Relaxed structures: InGaSb2

In InGaSb2, every Ga atom was replaced by Al or Au. Each began in the structure of InGaSb2, and the atoms and the lattice relaxed within its symmetry.

InAuSb2 (P3m1), held on the lattice of InGaSb2, relaxed in PBEsol (GPAW):
{"group": "P3m1", "cell": {"a": 4.444, "c": 7.336}, "sites": [["Au", "1b", "1/3", "2/3", 0.4825], ["In", "1c", "2/3", "1/3", 0.9948], ["Sb", "1b", "1/3", "2/3", 0.8445], ["Sb", "1c", "2/3", "1/3", 0.3782]]}
